Zr2Ti3C4N (Immm)

Zr2Ti3C4N was built from Ti5C4N (Immm) by replacing 40% of the Ti by Zr in an ordered pattern.

Method
r2SCAN: meta-GGA DFT (VASP), gave the structure
PBEsol: plane-wave DFT (GPAW), relaxed for itself
PET-OMat-S: machine-learned potential, relaxed for itself

Computing times, on virtual CPUs of a shared AMD EPYC server
Method | k-points | One run
r2SCAN (VASP) | 10×10×10 | not given
PBEsol (GPAW) | 10×10×10 | 12 min on 8 CPUs
SCAN+rVV10 (VASP) | 10×10×10 | not given
PET-OMat-S | n/a | under 1 s on 1 CPU
One run is the wall time to compute the 10-atom cell from scratch, at fixed geometry with those k-points, plus any analysis of its bands, orbitals and charges, which differs between methods.

The formation energy's elemental references include diamond-cubic C. The density of states is a broadened average over interpolated bands, and can be 20% or more from the value at the Fermi level itself.

Structure
The crystal is orthorhombic, Immm (No. 71), with a = 3.163 Å, b = 4.502 Å, c = 15.784 Å. Its sites are C 4j (1/2, 0, 0.0985), 4j (0, 1/2, 0.2047); N 2d (0, 1/2, 0); Ti 2a (0, 0, 0), 4i (0, 0, 0.2004); Zr 4i (0, 0, 0.3974).

Properties
Formation energy (eV/atom): r2SCAN gives −1.207, PBEsol gives −1.090, PET-OMat-S gives −1.041
Volume per atom (Å³): r2SCAN gives 11.24, PBEsol gives 10.94, PET-OMat-S gives 11.26
Bulk modulus (GPa): PET-OMat-S gives 236
Density of states within 0.4 eV of E_F (states/eV per atom): r2SCAN gives 0.19, PBEsol gives 0.21

It has no band gap in r2SCAN, and the states at the Fermi level are mainly Ti d and C p.

Stability
At 0 K, PET-OMat-S finds no imaginary vibration in a supercell of 80 atoms. Its r2SCAN energy of mixing from Ti5C4N and Zr5C4N in the Immm structure is +70 meV/atom.